Mo4Ir3Pt (Fmm2)

The starting structure is that of MoIr (Pmma), with 1/4 of the Ir replaced by Pt in one ordered arrangement.

How was it computed?
The geometry is from r2SCAN (our DFT code, 500 eV cutoff) under symmetry constraints. Values from PBEsol (our DFT code) follow a separate relaxation.

Computing times, on virtual CPUs of a shared AMD EPYC server
Method | k-points | One run
r2SCAN (our DFT code) | 8×8×8 | 1.7 min on 1 CPU
PBEsol (our DFT code) | 8×8×8 | 71 s on 1 CPU
v2-sregTM (VASP) | 8×8×8 | not given
LAK (VASP) | 8×8×8 | not given
HSE06 (our DFT code) | 7×7×7 | 74 s on 8 CPUs
PBEsol+DMFT (w2dynamics) | 8×8×8 | not given
One run is the wall time to compute the 8-atom cell from scratch, at fixed geometry with those k-points, plus any analysis of its bands, orbitals and charges, which differs between methods. DMFT's k-points and times are for primitive cells, which can have fewer atoms, and one run covers its bands and all the iterations of its loop.

The resistivity is only the part that phonons cause in a perfect, ordered crystal, by the Boltzmann equation with harmonic phonons and no thermal expansion. In tests, half of 74 compounds measured 1.1 to 2 times r2SCAN's value, or 1.2 to 2.1 times PBEsol's, in part from their defects. A quarter measured more, carbides often several times as much, and a few about a third less than was computed. Spin-orbit coupling is left out, and can matter with Ir or Pt: in tests with Ta, W, Re, Ir and Pt, leaving it out put the resistivity 4 to 36% low. The mean over directions is the inverse of the mean conductivity, and is near a polycrystal's value.

What does the calculation predict?
Property | r2SCAN | PBEsol
Formation energy (eV/atom) | −0.352 | −0.359
Volume per atom (Å³) | 14.81 | 14.59
Resistivity from phonons at 300 K (mean over directions), in μΩ cm | 12.1 | 10.7
Bulk modulus (GPa) | n/a | 332

It has no band gap in r2SCAN, and the states at the Fermi level are mainly Mo d and Ir d. It has none in HSE06 either. Dynamical mean-field theory (PBEsol+DMFT in w2dynamics; U = 3.2 eV and J = 0.53 eV on Mo d) describes the paramagnet at 600 K. Such results depend on U and J. The paramagnet is a Fermi liquid. It has a mass enhancement of 1.1 and no large unscreened d moment.

What is known of its stability?
At 0 K, r2SCAN finds no imaginary vibration in a supercell of 64 atoms.

Where are the atoms?
data_Mo4Ir3Pt
_symmetry_space_group_name_H-M 'Fmm2'
_symmetry_Int_Tables_number 42
_cell_length_a 5.499
_cell_length_b 8.879
_cell_length_c 9.705
_cell_angle_alpha 90
_cell_angle_beta 90
_cell_angle_gamma 90
loop_
_atom_site_label
_atom_site_fract_x
_atom_site_fract_y
_atom_site_fract_z
Mo1 0.251 0 0.2095
Mo2 0.25 0.25 0.0407
Ir1 0 0.249 0.2883
Ir2 0 0 0.463
Pt1 0 0 0.9598